Computed properties of Cd4MgZnS6 (P1)

This crystal was modelled from Cd2HgS3 (Cc) by replacing Hg by Mg, then replacing 50% of the Mg by Zn in an ordered pattern.

How was it computed?
Structure relaxed by HSE06 in the program VASP. Relaxed separately: r2SCAN (VASP).

Computing times, on virtual CPUs of a shared Intel Xeon server
Method | k-points | One run
HSE06 (VASP) | 3×3×3 | 11 min on 16 CPUs
r2SCAN (VASP) | 4×4×4 | 3.5 min on 8 CPUs
TM (VASP) | 4×4×4 | 5.8 min on 4 CPUs
LAK (VASP) | 4×4×4 | 8.4 min on 4 CPUs
r2SCANh (VASP) | 2×2×2 | 2.4 min on 8 CPUs
G0W0@r2SCAN (VASP) | 2×2×2 | 30 min on 16 CPUs
evGW0@r2SCAN (VASP) | 2×2×2 | 38 min on 16 CPUs
One run is the wall time to compute the 12-atom cell from scratch, at fixed geometry with those k-points, plus any analysis of its bands, orbitals and charges, which differs between methods. Semilocal runs correct the energies, forces and stresses of HSE06 (VASP) for a coarse k-mesh, and a single run's time leaves them out.

The formation energy's elemental references include the S8 molecule. The HSE06 k-mesh is coarse, which can put its gap about 0.05 eV off.

What does the calculation predict?
Property | Method and value
Band gap (eV) | HSE06 gives 2.60, r2SCAN gives 2.02
Formation energy (eV/atom) | HSE06 gives −0.905, r2SCAN gives −0.965
Volume per atom (Å³) | HSE06 gives 24.01, r2SCAN gives 23.85

In HSE06 the gap is direct; the valence edge is mainly S p; the conduction edge is mainly S s and Cd s. The self-consistent evGW0@r2SCAN in the program VASP gives a band gap of 2.88 eV. Local-orbital LDA in the program GPAW disagrees on the band gap, giving 1.27 eV.

What is known of its stability?
At 0 K, the machine-learned potential PET-OMat-S finds no imaginary vibration at the zone centre.

Where are the atoms?
data_Cd4MgZnS6
_symmetry_space_group_name_H-M 'P1'
_symmetry_Int_Tables_number 1
_cell_length_a 7.057
_cell_length_b 7.061
_cell_length_c 7.071
_cell_angle_alpha 60.05
_cell_angle_beta 80.48
_cell_angle_gamma 70.65
loop_
_atom_site_label
_atom_site_fract_x
_atom_site_fract_y
_atom_site_fract_z
S1 0.8692 0.8106 0.1463
S2 0.3557 0.9614 0.8445
S3 0.3808 0.6362 0.4862
S4 0.8817 0.1207 0.5209
S5 0.8828 0.4396 0.832
S6 0.3809 0.2803 0.1698
Cd1 0.4995 0.2451 0.5091
Cd2 0.9997 0.7515 0.4946
Cd3 0.4998 0.5848 0.8327
Cd4 0.9997 0.4163 0.1682
Zn1 0.9993 0.0816 0.8365
Mg1 0.5001 0.9207 0.1591